W2TaSi2C5 (P3m1)

This crystal was modelled from W2TiSi2C5 (P3m1; itself made from SiC by substitution) by replacing Ti by Hf, then replacing Hf by Ta.

We optimised the atoms and lattice with plane-wave r2SCAN in our DFT code, keeping the symmetry. For comparison we relaxed it with the hybrid HSE06 (our DFT code) and PBEsol (our DFT code).

Computing times, on virtual CPUs of a shared Intel Xeon server
Method | k-points | One run
r2SCAN (our DFT code) | 12×12×2 | 93 s on 1 CPU
PBEsol (our DFT code) | 12×12×2 | 59 s on 1 CPU
MN12-L (VASP) | 12×12×2 | not given
rSCAN (VASP) | 12×12×2 | not given
HSE06 (our DFT code) | 11×11×2 | 3 min on 6 CPUs
HSE12 (our DFT code) | 11×11×2 | 2.9 min on 8 CPUs
One run is the wall time to compute the 10-atom cell from scratch, at fixed geometry with those k-points, plus any analysis of its bands, orbitals and charges, which differs between methods.

A machine-learned potential finds that this structure, once disturbed, distorts and gains at least 153 meV per atom. The formation energy's elemental references include diamond-cubic C. HSE06 tends to make a metal's bands too wide and its moments too large, so a GGA is often nearer to measurement. The density of states is a broadened average over interpolated bands, and can be 20% or more from the value at the Fermi level itself.

Property | Method and value
Formation energy (eV/atom) | r2SCAN gives 0.187, HSE06 gives 0.290, PBEsol gives 0.263
Volume per atom (Å³) | r2SCAN gives 12.09, HSE06 gives 11.99, PBEsol gives 11.96
Density of states at E_F (states/eV per atom) | r2SCAN gives 0.28, HSE06 gives 0.22, PBEsol gives 0.31
Highest phonon at Γ (cm⁻¹) | r2SCAN gives 776, PBEsol gives 766

It has no band gap in r2SCAN. It has none in HSE06 or HSE12 either.

At 0 K, r2SCAN finds no imaginary vibration at the zone centre. In r2SCAN it is unstable against its elements.

data_W2TaSi2C5
_symmetry_space_group_name_H-M 'P3m1'
_symmetry_Int_Tables_number 156
_cell_length_a 3.148
_cell_length_b 3.148
_cell_length_c 14.082
_cell_angle_alpha 90
_cell_angle_beta 90
_cell_angle_gamma 120
loop_
_atom_site_label
_atom_site_fract_x
_atom_site_fract_y
_atom_site_fract_z
C1 0.3333 0.6667 0.9554
C2 0 0 0.3457
C3 0.6667 0.3333 0.1325
C4 0.3333 0.6667 0.5627
C5 0.6667 0.3333 0.7405
Si1 0.6667 0.3333 0.9972
Si2 0.6667 0.3333 0.6005
Ta1 0 0 0.1992
W1 0.3333 0.6667 0.4112
W2 0.3333 0.6667 0.805